Relaxed structures: NiGe

Films of NiGe with (110) faces were cut to different thicknesses. Each has the bulk's composition, and bare surfaces. The in-plane lattice was held at the bulk's, and all atoms relaxed.

NiGe (Pnma), relaxed in PBEsol (GPAW):
{"group": "Pnma", "cell": {"a": 5.32, "b": 3.442, "c": 5.734}, "sites": [["Ge", "4c", 0.1888, 0.25, 0.4114], ["Ni", "4c", 0.0069, 0.25, 0.8109]]}

The (110) surface of NiGe (Pnma), 4.3 Å film, relaxed in PBEsol (GPAW):
12
Lattice="6.3363 0 0 0 5.7341 0 0 0 16.98" pbc="T T F"
Ge 6.127 5.513 6.907
Ge 2.131 3.03 7.298
Ni 4.298 4.035 7.274
Ge 3.427 0.514 7.459
Ni 5.326 1.845 7.886
Ni 1.269 0.991 8.401
Ni 0.232 3.858 8.579
Ni 2.511 4.712 9.094
Ge 4.409 3.381 9.521
Ge 5.705 0.163 9.682
Ni 3.539 1.167 9.706
Ge 1.71 2.646 10.073

The (110) surface of NiGe (Pnma), 5.8 Å film, relaxed in PBEsol (GPAW):
16
Lattice="6.3363 0 0 0 5.7341 0 0 0 18.4243" pbc="T T F"
Ge 3.266 2.778 6.613
Ni 1.933 0.981 7.138
Ge 4.055 0.366 7.639
Ni 4.829 3.938 7.679
Ge 0.288 5.348 7.82
Ni 5.615 1.756 8.645
Ni 2.459 4.662 8.604
Ge 1.483 2.555 8.674
Ni 3.143 1.072 9.82
Ge 4.119 3.179 9.751
Ni 6.324 3.979 9.78
Ge 5.314 0.386 10.604
Ni 0.773 1.796 10.745
Ge 1.547 5.368 10.786
Ni 3.67 4.753 11.286
Ge 2.336 2.957 11.811

The (110) surface of NiGe (Pnma), 7.2 Å film, relaxed in PBEsol (GPAW):
20
Lattice="6.3363 0 0 0 5.7341 0 0 0 19.8685" pbc="T T F"
Ge 2.842 2.985 6.718
Ni 1.751 1.093 7.313
Ni 4.69 4.046 7.427
Ge 3.964 0.523 7.542
Ge 0.213 5.262 7.819
Ni 5.639 1.859 8.472
Ni 2.418 4.701 8.533
Ge 1.516 2.475 9.086
Ge 4.114 3.32 9.541
Ni 3.331 1.131 9.92
Ni 0.037 3.998 9.949
Ge 5.59 0.453 10.328
Ge 1.852 5.342 10.783
Ni 0.95 1.834 11.335
Ni 4.065 4.726 11.397
Ge 3.155 2.395 12.05
Ge 5.74 3.39 12.327
Ni 5.014 1.179 12.442
Ni 1.616 3.96 12.555
Ge 0.525 0.118 13.15

The (110) surface of NiGe (Pnma), 8.7 Å film, relaxed in PBEsol (GPAW):
24
Lattice="6.3363 0 0 0 5.7341 0 0 0 21.3127" pbc="T T F"
Ge 2.912 2.889 6.734
Ni 1.798 1.015 7.342
Ni 4.763 3.973 7.368
Ge 4.004 0.423 7.529
Ge 0.223 5.245 7.867
Ni 5.635 1.78 8.512
Ni 2.437 4.626 8.552
Ge 1.499 2.431 9.064
Ge 4.163 3.315 9.488
Ni 3.326 1.055 9.851
Ni 0.051 3.969 9.944
Ge 5.61 0.472 10.474
Ge 1.859 5.262 10.839
Ni 1.082 1.765 11.369
Ni 4.143 4.679 11.462
Ge 3.306 2.42 11.825
Ge 5.971 3.303 12.249
Ni 5.033 1.108 12.76
Ni 1.834 3.954 12.801
Ge 0.911 0.489 13.446
Ge 3.465 5.312 13.783
Ni 2.707 1.761 13.945
Ni 5.671 4.719 13.971
Ge 4.558 2.845 14.579
